Relaxed structures: BaNb2O6

In BaNb2O6, one Nb atom in 8 was replaced by Ru or Ir. All runs used one cell of 36 atoms, in which the atoms and the lattice relaxed.

BaNb2O6 (Pbam), relaxed in HISS:
{"group": "Pbam", "cell": {"a": 6.085, "b": 10.432, "c": 3.867}, "sites": [["Ba", "2a", 0, 0, 0], ["Nb", "4h", 0.0447, 0.3492, 0.5], ["O", "4g", 0.0909, 0.3492, 0], ["O", "4h", 0.1167, 0.8022, 0.5], ["O", "4h", 0.1946, 0.5384, 0.5]]}

Ru substituting for Nb in BaNb2O6 (Pbam), 1 in 8, spin-polarized, relaxed in HSE06:
36
Lattice="-3.8758 6.0816 -0.0435 -3.876 -6.0816 0.0201 -3.9074 -0.0548 10.4423" pbc="T T T"
Ba -7.748 0.027 0.045
Ba -3.88 0.027 0.057
O -5.815 1.869 0.336
O -1.939 1.88 0.391
Nb -5.819 3.306 1.536
Nb -5.819 -2.75 1.608
O -3.882 -2.49 1.62
O -3.879 3.591 1.588
O -1.944 -0.713 2.041
O -5.82 -0.653 2.081
O -5.823 2.24 3.063
O -5.823 -3.79 3.164
Nb -1.949 0.231 3.658
Ru -5.825 0.284 3.695
O -7.757 0.441 3.667
O -3.893 0.441 3.679
O -5.828 -1.237 4.763
O -5.828 4.833 4.774
Ba -3.89 -3.074 5.189
Ba -3.894 3.008 5.157
O -5.831 1.141 5.538
O -5.831 -4.924 5.643
O -7.771 -0.593 6.756
O -3.898 -0.593 6.767
Nb -9.71 -0.308 6.77
Nb -5.834 -0.329 6.771
O -5.836 -2.362 7.26
O -5.836 3.713 7.265
O -5.839 0.689 8.32
O -9.715 0.669 8.351
O -7.779 2.466 8.839
O -7.778 -3.615 8.871
Nb -5.841 -3.345 8.864
Nb -5.841 2.751 8.858
O -5.844 -1.889 10.044
O -9.72 -1.875 10.07

Ru substituting for Nb in BaNb2O6 (Pbam), 1 in 8, spin-polarized, relaxed in PBEsol:
36
Lattice="-3.8886 6.0479 -0.0475 -3.8888 -6.0479 0.0241 -3.9199 -0.0617 10.3523" pbc="T T T"
Ba -7.775 0.033 0.031
Ba -3.891 0.033 0.043
O -5.834 1.848 0.339
O -1.946 1.867 0.392
Nb -5.838 3.331 1.513
Nb -5.838 -2.688 1.597
O -3.893 -2.451 1.629
O -3.894 3.597 1.593
O -1.95 -0.665 1.98
O -5.839 -0.619 2.021
O -5.842 2.242 3.056
O -5.843 -3.741 3.172
Nb -1.955 0.27 3.623
O -7.779 0.446 3.635
O -3.909 0.446 3.647
Ru -5.844 0.32 3.664
O -5.847 -1.24 4.728
O -5.847 4.795 4.721
Ba -3.901 -3.058 5.143
Ba -3.908 2.989 5.108
O -5.85 1.145 5.506
O -5.85 -4.889 5.608
O -7.798 -0.622 6.709
O -3.909 -0.622 6.72
Nb -5.853 -0.373 6.71
Nb -9.742 -0.349 6.704
O -5.855 -2.393 7.163
O -5.855 3.649 7.163
O -9.747 0.625 8.315
O -5.858 0.649 8.285
O -7.804 -3.625 8.791
Nb -5.86 -3.376 8.787
O -7.804 2.423 8.755
Nb -5.86 2.694 8.781
O -9.752 -1.859 9.982
O -5.863 -1.882 9.957

Ru substituting for Nb in BaNb2O6 (Pbam), 1 in 8, spin-polarized, relaxed in r2SCAN:
36
Lattice="-3.8973 6.1095 -0.0477 -3.8975 -6.1095 0.0242 -3.9287 -0.0624 10.3967" pbc="T T T"
Ba -7.792 0.031 0.029
Ba -3.901 0.031 0.041
O -5.847 1.883 0.344
O -1.95 1.895 0.397
Nb -5.851 3.339 1.535
Nb -5.851 -2.744 1.614
O -3.903 -2.488 1.638
O -3.902 3.621 1.603
O -1.955 -0.692 1.999
O -5.852 -0.637 2.035
O -5.855 2.269 3.078
O -5.856 -3.795 3.18
Nb -1.96 0.247 3.631
O -7.799 0.449 3.641
Ru -5.857 0.298 3.672
O -3.915 0.449 3.652
O -5.86 -1.247 4.736
O -5.86 4.855 4.737
Ba -3.918 3.016 5.134
Ba -3.908 -3.093 5.17
O -5.863 1.14 5.533
O -5.863 -4.952 5.638
O -7.815 -0.616 6.748
Nb -5.866 -0.354 6.75
Nb -9.764 -0.33 6.747
O -3.918 -0.616 6.76
O -5.868 -2.4 7.197
O -5.868 3.701 7.197
O -9.769 0.645 8.348
O -5.871 0.666 8.317
O -7.821 -3.65 8.814
Nb -5.873 -3.383 8.816
O -7.822 2.46 8.779
Nb -5.873 2.742 8.808
O -9.774 -1.892 10.016
O -5.876 -1.907 9.989

Ru substituting for Nb in BaNb2O6 (Pbam), 1 in 8, spin-polarized, relaxed in r2SCAN+D3(BJ)-ATM:
36
Lattice="-3.8937 6.103 -0.0493 -3.894 -6.103 0.0258 -3.925 -0.0654 10.3455" pbc="T T T"
Ba -7.785 0.031 0.027
Ba -3.897 0.031 0.039
O -5.842 1.882 0.344
O -1.948 1.896 0.398
Nb -5.845 3.344 1.528
Nb -5.846 -2.732 1.61
O -3.899 -2.479 1.645
O -3.899 3.624 1.607
O -1.953 -0.683 1.977
O -5.847 -0.628 2.012
O -5.85 2.269 3.07
O -5.85 -3.787 3.174
Nb -1.958 0.253 3.61
O -7.792 0.453 3.618
O -3.912 0.453 3.629
Ru -5.852 0.304 3.65
O -5.855 -1.247 4.708
O -5.855 4.849 4.707
Ba -3.904 -3.093 5.146
Ba -3.915 3.01 5.109
O -5.857 1.138 5.512
O -5.858 -4.949 5.617
O -7.807 -0.621 6.723
O -3.915 -0.621 6.735
Nb -5.861 -0.363 6.718
Nb -9.755 -0.34 6.716
O -5.862 -2.406 7.152
O -5.862 3.689 7.15
O -9.76 0.634 8.318
O -5.866 0.655 8.288
O -7.814 2.447 8.723
O -7.814 -3.656 8.76
Nb -5.867 -3.392 8.769
Nb -5.867 2.728 8.76
O -5.871 -1.912 9.937
O -9.765 -1.894 9.964

Ru substituting for Nb in BaNb2O6 (Pbam), 1 in 8, spin-polarized, relaxed in HISS:
36
Lattice="-3.8631 6.0668 -0.0427 -3.8633 -6.0668 0.0194 -3.8944 -0.0537 10.3667" pbc="T T T"
Ba -7.723 0.027 0.038
Ba -3.867 0.027 0.049
O -5.796 1.871 0.332
O -1.933 1.883 0.387
Nb -5.799 3.308 1.525
Nb -5.8 -2.728 1.596
O -3.869 -2.481 1.615
O -3.867 3.586 1.584
O -1.938 -0.709 2.025
O -5.801 -0.65 2.065
O -5.804 2.233 3.044
O -5.804 -3.78 3.142
Nb -1.943 0.246 3.63
O -7.728 0.444 3.636
O -3.883 0.444 3.648
Ru -5.806 0.291 3.666
O -5.809 -1.223 4.728
O -5.809 4.832 4.743
Ba -3.881 3.001 5.122
Ba -3.876 -3.066 5.153
O -5.811 1.133 5.498
O -5.812 -4.918 5.601
O -7.744 -0.594 6.717
O -3.886 -0.594 6.728
Nb -9.678 -0.32 6.721
Nb -5.815 -0.338 6.723
O -5.816 -2.358 7.201
O -5.817 3.704 7.209
O -9.683 0.667 8.295
O -5.82 0.686 8.266
O -7.753 -3.609 8.798
Nb -5.821 -3.349 8.797
O -7.753 2.458 8.767
Nb -5.821 2.731 8.794
O -9.688 -1.877 9.999
O -5.825 -1.892 9.972

Ir substituting for Nb in BaNb2O6 (Pbam), 1 in 8, spin-polarized, relaxed in HSE06:
36
Lattice="-3.8772 6.0817 -0.0563 -3.8774 -6.0817 0.0329 -3.9089 -0.0766 10.4744" pbc="T T T"
Ba -7.744 0.042 0.077
Ba -3.889 0.042 0.088
O -5.817 1.875 0.298
O -1.94 1.913 0.359
Nb -5.821 3.308 1.518
Nb -5.821 -2.712 1.638
O -3.874 -2.498 1.628
O -3.89 3.584 1.583
O -5.822 -0.693 2.034
O -1.945 -0.692 2.065
O -5.825 2.204 3
O -5.826 -3.824 3.164
Nb -1.95 0.231 3.681
Ir -5.827 0.289 3.743
O -7.727 0.407 3.703
O -3.927 0.407 3.714
O -5.831 -1.296 4.807
O -5.83 4.822 4.762
Ba -3.892 -3.078 5.247
Ba -3.894 3.004 5.202
O -5.833 1.12 5.553
O -5.833 -4.94 5.66
O -7.778 -0.607 6.759
O -3.895 -0.607 6.771
Nb -5.837 -0.381 6.811
Nb -9.714 -0.328 6.799
O -5.838 -2.373 7.293
O -5.838 3.714 7.284
O -5.841 0.674 8.329
O -9.719 0.652 8.367
O -7.785 2.46 8.839
O -7.778 -3.622 8.883
Nb -5.843 -3.363 8.912
Nb -5.843 2.74 8.895
O -9.724 -1.879 10.098
O -5.846 -1.898 10.083

Ir substituting for Nb in BaNb2O6 (Pbam), 1 in 8, spin-polarized, relaxed in PBEsol:
36
Lattice="-3.8894 6.06 -0.0649 -3.8898 -6.06 0.0415 -3.9208 -0.092 10.3445" pbc="T T T"
Ba -3.899 0.046 0.039
Ba -3.881 -6.014 0.092
O -5.835 1.865 0.309
O -1.946 1.893 0.372
Nb -5.839 3.359 1.488
Nb -5.839 -2.674 1.615
O -3.898 3.603 1.631
O -3.891 -2.457 1.684
O -5.84 -0.621 1.972
O -1.951 -0.645 1.974
O -5.843 2.199 2.981
O -5.844 -3.782 3.171
Nb -1.956 0.273 3.623
Ir -5.846 0.327 3.674
O -7.771 0.391 3.659
O -3.92 0.391 3.67
O -5.849 4.789 4.708
O -5.849 -1.284 4.751
Ba -3.902 -3.066 5.147
Ba -3.908 2.994 5.094
O -5.851 1.124 5.493
O -5.851 -4.915 5.618
O -7.803 -0.645 6.718
O -3.907 -0.645 6.73
Nb -9.744 -0.377 6.69
Nb -5.855 -0.432 6.715
O -5.856 3.64 7.144
O -5.856 -2.42 7.165
O -9.749 0.606 8.305
O -5.859 0.638 8.263
O -7.807 2.413 8.724
O -7.804 -3.647 8.777
Nb -5.861 -3.424 8.791
Nb -5.861 2.676 8.763
O -9.754 -1.889 9.985
O -5.864 -1.915 9.965

Ir substituting for Nb in BaNb2O6 (Pbam), 1 in 8, spin-polarized, relaxed in r2SCAN:
36
Lattice="-3.8968 6.1176 -0.0648 -3.8971 -6.1176 0.0414 -3.9283 -0.0921 10.4145" pbc="T T T"
Ba -7.783 0.048 0.052
Ba -3.909 0.048 0.064
O -5.846 1.896 0.309
O -1.95 1.932 0.367
Nb -5.85 3.349 1.517
Nb -5.85 -2.714 1.645
O -3.909 3.624 1.611
O -3.895 -2.493 1.664
O -5.851 -0.667 1.984
O -1.955 -0.669 2.013
O -5.855 2.24 3.016
O -5.855 -3.839 3.181
Nb -1.959 0.243 3.649
Ir -5.857 0.299 3.712
O -7.768 0.414 3.672
O -3.945 0.414 3.684
O -5.86 4.847 4.712
O -5.86 -1.31 4.764
Ba -7.803 3.008 5.142
Ba -3.919 3.008 5.153
O -5.862 1.112 5.544
O -5.862 -4.98 5.656
O -7.818 -0.638 6.743
O -3.914 -0.638 6.755
Nb -9.763 -0.356 6.767
Nb -5.866 -0.413 6.782
O -5.867 -2.421 7.221
O -5.867 3.701 7.203
O -5.87 0.644 8.319
O -9.768 0.619 8.358
O -7.817 -3.673 8.814
O -7.824 2.445 8.761
Nb -5.872 2.726 8.825
Nb -5.872 -3.413 8.85
O -9.773 -1.912 10.034
O -5.876 -1.929 10.014

Ir substituting for Nb in BaNb2O6 (Pbam), 1 in 8, spin-polarized, relaxed in r2SCAN+D3(BJ)-ATM:
36
Lattice="-3.8914 6.1136 -0.0678 -3.8917 -6.1136 0.0443 -3.9228 -0.0976 10.3525" pbc="T T T"
Ba -7.772 0.049 0.042
Ba -3.903 0.049 0.054
O -5.838 1.899 0.312
O -1.947 1.934 0.368
Nb -5.842 3.358 1.511
Nb -5.842 -2.701 1.641
O -3.903 3.633 1.62
O -3.89 -2.481 1.676
O -5.843 -0.655 1.959
O -1.952 -0.657 1.986
O -5.846 2.246 3.009
O -5.847 -3.833 3.174
Nb -1.957 0.251 3.623
O -7.757 0.418 3.646
Ir -5.848 0.304 3.686
O -3.939 0.418 3.658
O -5.852 -1.311 4.728
O -5.851 4.843 4.676
Ba -7.791 3.003 5.105
Ba -3.915 3.003 5.117
O -5.854 1.108 5.52
O -5.854 -4.981 5.634
O -7.807 -0.651 6.715
O -3.908 -0.651 6.726
Nb -9.749 -0.369 6.727
Nb -5.858 -0.425 6.743
O -5.859 3.685 7.146
O -5.859 -2.433 7.166
O -9.754 0.604 8.321
O -5.862 0.629 8.285
O -7.813 2.428 8.695
O -7.806 -3.686 8.751
Nb -5.864 -3.427 8.793
Nb -5.864 2.709 8.766
O -9.759 -1.919 9.973
O -5.867 -1.937 9.951

Ir substituting for Nb in BaNb2O6 (Pbam), 1 in 8, spin-polarized, relaxed in HISS:
36
Lattice="-3.864 6.0683 -0.0542 -3.8642 -6.0683 0.0309 -3.8954 -0.0735 10.3949" pbc="T T T"
Ba -7.719 0.041 0.063
Ba -3.874 0.041 0.075
O -5.797 1.876 0.299
O -1.933 1.912 0.355
Nb -5.801 3.311 1.51
Nb -5.801 -2.689 1.62
O -3.861 -2.49 1.622
O -3.877 3.579 1.58
O -5.802 -0.69 2.021
O -1.938 -0.689 2.048
O -5.805 2.207 2.99
O -5.806 -3.814 3.139
Nb -1.943 0.247 3.65
Ir -5.807 0.299 3.714
O -7.696 0.415 3.671
O -3.918 0.415 3.683
O -5.81 4.826 4.732
O -5.811 -1.279 4.768
Ba -3.878 -3.068 5.201
Ba -3.881 3 5.158
O -5.813 1.117 5.513
O -5.813 -4.933 5.615
O -7.75 -0.606 6.719
O -3.883 -0.606 6.731
Nb -9.681 -0.338 6.747
Nb -5.817 -0.386 6.759
O -5.818 -2.367 7.233
O -5.818 3.707 7.227
O -9.685 0.65 8.309
O -5.821 0.669 8.275
O -7.752 -3.619 8.805
Nb -5.823 -3.368 8.84
O -7.758 2.45 8.763
Nb -5.823 2.718 8.827
O -9.69 -1.884 10.024
O -5.826 -1.903 10.006
